Relaxed structures: Co5Pt2Pd

In Co5Pt2Pd, the spins of the Co atoms were started parallel, alternating in sign from one plane of Co to the next, or absent. The atoms, the lattice and the sizes of the moments relaxed in each state.

Co5Pt2Pd (R3m), spins ferromagnetic, relaxed in PBEsol (VASP):
{"group": "R3m", "cell": {"a": 2.624, "c": 49.907}, "sites": [["Co", "3a", 0, 0, 0.5027], ["Co", "3a", 0, 0, 0.6269], ["Co", "3a", 0, 0, 0.7497], ["Co", "3a", 0, 0, 0.8733], ["Co", "3a", 0, 0, 0.9975], ["Pd", "3a", 0, 0, 0.374], ["Pt", "3a", 0, 0, 0.1258], ["Pt", "3a", 0, 0, 0.2501]]}

Co5Pt2Pd (started in R3m), spins alternating (11-20) planes, relaxed in PBEsol (VASP):
{"group": "Cm", "cell": {"a": 4.577, "b": 2.604, "c": 16.617, "beta": 96.02}, "sites": [["Co", "2a", 0.0203, 0.5, 0.5088], ["Co", "2a", 0.1425, 0.5, 0.8812], ["Co", "2a", 0.2483, 0.5, 0.2489], ["Co", "2a", 0.361, 0.5, 0.6196], ["Co", "2a", 0.4801, 0.5, 0.9918], ["Pd", "2a", 0.3698, 0, 0.1214], ["Pt", "2a", 0.1264, 0, 0.3779], ["Pt", "2a", 0.2516, 0, 0.7504]]}

Co5Pt2Pd (R3m), no spin, relaxed in PBEsol (VASP):
{"group": "R3m", "cell": {"a": 2.603, "c": 49.184}, "sites": [["Co", "3a", 0, 0, 0.5028], ["Co", "3a", 0, 0, 0.6271], ["Co", "3a", 0, 0, 0.7498], ["Co", "3a", 0, 0, 0.8732], ["Co", "3a", 0, 0, 0.9973], ["Pd", "3a", 0, 0, 0.3738], ["Pt", "3a", 0, 0, 0.126], ["Pt", "3a", 0, 0, 0.2501]]}
